Computed properties of ScAl4N5 (I4/m)

This crystal was modelled from ScIn4N5 (I4/m; itself made from InN by substitution) by replacing In by Al.

How was it computed?
Structure relaxed by HSE06 in our DFT code. Also run on that structure: RPA@r2SCAN (VASP). Relaxed separately: r2SCAN (our DFT code).

Computing times, on virtual CPUs of a shared Intel Xeon server
Method | k-points | One run
HSE06 (our DFT code) | 6×6×6 | 1.9 min on 2 CPUs
r2SCAN (our DFT code) | 6×6×6 | 52 s on 1 CPU
mBJ (VASP) | 6×6×6 | not given
TASK (VASP) | 6×6×6 | not given
RPA@r2SCAN (VASP) | n/a | not given
One run is the wall time to compute the 10-atom cell from scratch, at fixed geometry with those k-points, plus any analysis of its bands, orbitals and charges, which differs between methods. The RPA's time for a cell covers about twenty starts of its program, on the primitive cell and several k-meshes, which count as one run.

The RPA's numerical error is about 5 meV per atom in a crystal with a clear gap and 15 in one without, or at times three times that, so it doesn't resolve smaller differences.

What does the calculation predict?
Band gap (eV): HSE06 gives 3.56, r2SCAN gives 2.75
Formation energy (eV/atom): HSE06 gives −1.420, r2SCAN gives −1.516, RPA@r2SCAN gives −1.499
Volume per atom (Å³): HSE06 gives 8.89, r2SCAN gives 8.94
Harmonic-mean electron mass (m_e): r2SCAN gives 0.492
Harmonic-mean hole mass (m_e): r2SCAN gives 0.51

In HSE06 the gap is indirect.

What has been measured?
A sample of this composition has been made, with a cell that fits P63mc (Schörmann et al., 2025).

What is known of its stability?
At 0 K, HSE06 finds no imaginary vibration at the zone centre.

Where are the atoms?
data_ScAl4N5
_symmetry_space_group_name_H-M 'I4/m'
_symmetry_Int_Tables_number 87
_cell_length_a 6.507
_cell_length_b 6.507
_cell_length_c 4.198
_cell_angle_alpha 90
_cell_angle_beta 90
_cell_angle_gamma 90
loop_
_atom_site_label
_atom_site_fract_x
_atom_site_fract_y
_atom_site_fract_z
N1 0.3121 0.1073 0
N2 0 0 0.5
Sc1 0 0 0
Al1 0.1981 0.3999 0

Sc has 6 N at 2.10 to 2.15 Å; Al has 6 N at 1.97 to 2.10 Å.